Crystal record: Ge3S2Se2Te2 (P3m1)

Ge3S2Se2Te2 was built from Pt3S2Se2Te2 (P3m1; itself made from PtSe2 by substitution) by replacing Pt by Sn, then replacing Sn by Ge.

Method
We optimised the atoms and lattice with plane-wave r2SCAN+rVV10 in our DFT code, keeping the symmetry. For comparison we relaxed it with rVV10 (our DFT code).

Computing times, on virtual CPUs of a shared AMD EPYC server
Method | k-points | One run
r2SCAN+rVV10 (our DFT code) | 9×9×2 | 74 s on 1 CPU
r2SCAN+rVV10 (VASP) | 9×9×2 | not given
rVV10 (our DFT code) | 9×9×2 | 45 s on 1 CPU
TM (VASP) | 9×9×2 | not given
r2SCAN (our DFT code) | 9×9×2 | 91 s on 2 CPUs
HSE06 (our DFT code) | 9×9×2 | 90 s on 6 CPUs
One run is the wall time to compute the 9-atom cell from scratch, at fixed geometry with those k-points, plus any analysis of its bands, orbitals and charges, which differs between methods.

The formation energy's elemental references include the S8 molecule. The density of states is a broadened average over interpolated bands, and can be 20% or more from the value at the Fermi level itself.

Properties
Method | Formation energy (eV/atom) | Volume per atom (Å³) | Density of states at E_F (states/eV per atom)
r2SCAN+rVV10 | −0.097 | 23.24 | 0.50
rVV10 | −0.092 | 24.49 | 0.51

It has no band gap in r2SCAN+rVV10. It has none in HSE06 either.

Structure
The crystal is trigonal (P3m1). Its primitive cell in JSON:
{"lattice_angstrom": [[3.528, 0.0, 0.0], [-1.764, 3.0553, 0.0], [0.0, 0.0, 19.4064]], "species": ["S", "S", "Se", "Se", "Te", "Te", "Ge", "Ge", "Ge"], "fractional": [[0.0, 0.0, 0.5807], [0.0, 0.0, 0.9241], [0.6667, 0.3333, 0.0725], [0.6667, 0.3333, 0.4266], [0.0, 0.0, 0.2398], [0.6667, 0.3333, 0.7615], [0.3333, 0.6667, 0.9947], [0.3333, 0.6667, 0.3512], [0.3333, 0.6667, 0.6487]]}